Orthorhombic Sn6SiGeO16 from first principles

Sn6SiGeO16 was modelled from Sn3GeO8 (Cmmm; itself made from SnO2 by substitution) by replacing 50% of the Ge by Si in an ordered pattern.

Structure relaxed by PBEsol in our DFT code. Also run on that structure: the hybrid HSE06 (our DFT code) and mBJ (VASP). Relaxed separately: the machine-learned potential MACE-MPA-0.

Computing times, on virtual CPUs of a shared Intel Xeon (Granite Rapids) server
Method | k-points | One run
PBEsol (our DFT code) | 4×4×4 | 3 min on 1 CPU
mBJ (VASP) | 4×4×4 | not given
HSE06 (our DFT code) | 2×2×2 | 3 min on 1 CPU
MACE-MPA-0 | n/a | under 1 s on 1 CPU
One run is the wall time to compute the 24-atom cell from scratch, at fixed geometry with those k-points, plus any analysis of its bands, orbitals and charges, which differs between methods.

Orthorhombic, Immm (No. 71), with a = 6.573 Å, b = 6.592 Å, c = 12.439 Å
O 8m (0.192, 0, 0.2498), 8l (0, 0.317, 0.1100), 8l (0, 0.312, 0.3820), 4f (0.216, 0, 1/2), 4e (0.210, 0, 0)
Si 2d (0, 1/2, 0)
Ge 2b (1/2, 0, 0)
Sn 4j (0, 1/2, 0.2470), 4i (0, 0, 0.3797), 4i (0, 0, 0.1209)

Si has 6 O at 1.82 to 1.87 Å; Sn has 6 O at 2.02 to 2.10 Å; Ge has 6 O at 1.91 to 1.92 Å.

At 0 K, PBEsol finds no imaginary vibration at the zone centre.

Property | Method and value
Band gap (eV) | PBEsol gives 1.06, HSE06 gives 2.91, mBJ gives 2.69
Formation energy (eV/atom) | PBEsol gives −1.819, MACE-MPA-0 gives −1.891
Volume per atom (Å³) | PBEsol gives 11.23, MACE-MPA-0 gives 11.57
Bulk modulus (GPa) | PBEsol gives 205, MACE-MPA-0 gives 187
Harmonic-mean electron mass (m_e) | PBEsol gives 0.199, mBJ gives 0.278
Harmonic-mean hole mass (m_e) | PBEsol gives 1.51, mBJ gives 2.02
Shear modulus (GPa) | PBEsol gives 101, MACE-MPA-0 gives 98

In PBEsol the gap is direct in this ordered cell; the valence edge is mainly O p; the conduction edge is mainly Sn s and O s.